Relaxed structures: InTe

Films of InTe with (010) faces were cut to different thicknesses. Each has the bulk's composition, and bare surfaces. The in-plane lattice was held at the bulk's, and all atoms relaxed.

InTe (C2/m), relaxed in PBEsol (GPAW):
{"group": "C2/m", "cell": {"a": 12.193, "b": 4.422, "c": 4.758, "beta": 109.79}, "sites": [["In", "4i", 0.1111, 0, 0.9691], ["Te", "4i", 0.1522, 0.5, 0.6242]]}

The (010) surface of InTe (C2/m), 4.4 Å film, relaxed in PBEsol (GPAW):
8
Lattice="11.4907 -0.0861 0 -0.2243 4.7527 0 0 0 15.22" pbc="T T F"
Te 8.942 2.281 5.874
Te 2.324 2.385 5.874
In 10.087 -0.039 7.228
In 1.18 4.706 7.228
In 7.037 2.287 7.992
In 4.229 2.38 7.992
Te 8.181 -0.034 9.346
Te 3.085 4.7 9.346

The (010) surface of InTe (C2/m), 6.7 Å film, relaxed in PBEsol (GPAW):
12
Lattice="11.4907 -0.0861 0 -0.2243 4.7527 0 0 0 17.4399" pbc="T T F"
Te 1.559 2.146 6.29
Te 9.707 2.521 6.29
In 4.214 2.244 6.87
In 7.052 2.423 6.87
Te 7.513 0.03 8.72
In 1.184 0.721 8.72
In 10.082 3.945 8.72
Te 3.753 4.637 8.72
In 4.214 2.244 10.57
In 7.052 2.423 10.57
Te 1.559 2.146 11.15
Te 9.707 2.521 11.15

The (010) surface of InTe (C2/m), 8.9 Å film, relaxed in PBEsol (GPAW):
16
Lattice="11.4907 -0.0861 0 -0.2243 4.7527 0 0 0 19.6599" pbc="T T F"
Te 9.033 2.272 4.912
Te 2.234 2.395 4.912
In 10.089 -0.051 6.33
In 1.178 4.717 6.33
In 7.034 2.275 6.941
In 4.232 2.391 6.941
Te 8.087 -0.052 8.365
Te 3.179 4.719 8.365
Te 9.037 2.299 11.295
Te 2.23 2.367 11.295
In 10.09 -0.028 12.719
In 1.177 4.695 12.719
In 7.035 2.298 13.33
In 4.231 2.369 13.33
Te 8.091 -0.024 14.748
Te 3.175 4.691 14.748
